Relaxed structures: BaAg2GeS4

In BaAg2GeS4, a fraction x of the S atoms was replaced by Se. Every composition used one cell of 8 atoms with 4 of these sites, and the atoms and the lattice relaxed.

BaAg2GeS4 (I-42m), unstable to distortion according to a learned potential, relaxed in r2SCAN (VASP):
{"group": "I-42m", "cell": {"a": 6.825, "c": 8.125}, "sites": [["Ag", "4d", 0, 0.5, 0.25], ["Ba", "2a", 0, 0, 0], ["Ge", "2b", 0, 0, 0.5], ["S", "8i", 0.1891, 0.1891, 0.3446]]}

BaAg2GeS4 (I-42m), unstable to distortion according to a learned potential, relaxed in PBEsol (VASP):
{"group": "I-42m", "cell": {"a": 6.725, "c": 8.043}, "sites": [["Ag", "4d", 0, 0.5, 0.25], ["Ba", "2a", 0, 0, 0], ["Ge", "2b", 0, 0, 0.5], ["S", "8i", 0.1917, 0.1917, 0.3421]]}

BaAg2GeSeS3 (Cm), unstable to distortion according to a learned potential, relaxed in PBEsol (VASP):
{"group": "Cm", "cell": {"a": 8.119, "b": 9.573, "c": 6.294, "beta": 129.75}, "sites": [["Ag", "4b", 0.007, 0.2579, 0.4991], ["Ba", "2a", 0.0059, 0, 0.0136], ["Ge", "2a", 0.4889, 0, 0.9887], ["S", "2a", 0.4658, 0, 0.6169], ["S", "4b", 0.3367, 0.1913, 0.9949], ["Se", "2a", 0.3518, 0.5, 0.393]]}

BaAg2GeSe2S2 (Fmm2), unstable to distortion according to a learned potential, relaxed in PBEsol (VASP):
{"group": "Fmm2", "cell": {"a": 9.663, "b": 9.842, "c": 8.164}, "sites": [["Ag", "8b", 0.25, 0.25, 0.265], ["Ba", "4a", 0, 0, 0.9968], ["Ge", "4a", 0, 0, 0.4889], ["S", "8d", 0.1905, 0, 0.336], ["Se", "8c", 0, 0.1961, 0.6561]]}

BaAg2GeSe4 (I-42m), unstable to distortion according to a learned potential, relaxed in r2SCAN (VASP):
{"group": "I-42m", "cell": {"a": 7.154, "c": 8.407}, "sites": [["Ag", "4d", 0, 0.5, 0.25], ["Ba", "2a", 0, 0, 0], ["Ge", "2b", 0, 0, 0.5], ["Se", "8i", 0.1923, 0.1923, 0.3405]]}
